Relaxed structures: ZrN

The amount of C in strained ZrN was varied, by putting it in place of one N atom in cells of 32, 16 and 8 atoms. In each cell the atoms and the lattice normal to the strained plane relaxed.

C substituting for N in ZrN (I4/mmm), under -3% of biaxial strain in the (001) plane, 6.25% C, relaxed in PBE (VASP):
{"group": "I4/mmm", "cell": {"a": 8.917, "c": 9.329}, "sites": [["C", "2a", 0, 0, 0], ["N", "2b", 0, 0, 0.5], ["N", "4c", 0, 0.5, 0], ["N", "8h", 0.2494, 0.2494, 0.5], ["N", "16n", 0, 0.2504, 0.2506], ["Zr", "4d", 0, 0.5, 0.25], ["Zr", "4e", 0, 0, 0.2472], ["Zr", "8f", 0.25, 0.25, 0.25], ["Zr", "8i", 0, 0.2494, 0], ["Zr", "8j", 0, 0.2499, 0.5]]}

C substituting for N in ZrN (I4/mmm), under -3% of biaxial strain in the (001) plane, 12.5% C, relaxed in PBE (VASP):
{"group": "I4/mmm", "cell": {"a": 6.305, "c": 9.358}, "sites": [["C", "2a", 0, 0, 0], ["N", "2b", 0, 0, 0.5], ["N", "4c", 0, 0.5, 0], ["N", "8f", 0.25, 0.25, 0.25], ["Zr", "4d", 0, 0.5, 0.25], ["Zr", "4e", 0, 0, 0.2461], ["Zr", "8h", 0.2494, 0.2494, 0]]}

C substituting for N in ZrN (I4/mmm), under -3% of biaxial strain in the (001) plane, 25% C, relaxed in PBE (VASP):
8
Lattice="3.1525 -3.1525 0 3.1525 3.1525 0 0 -3.1525 4.7125" pbc="T T T"
Zr 1.576 -1.576 0
C 0 0 0
N 3.153 0 0
Zr 1.576 1.576 0
Zr 3.153 -3.153 2.298
N 1.576 -1.576 2.356
N 4.729 -1.576 2.356
Zr 3.153 0 2.415
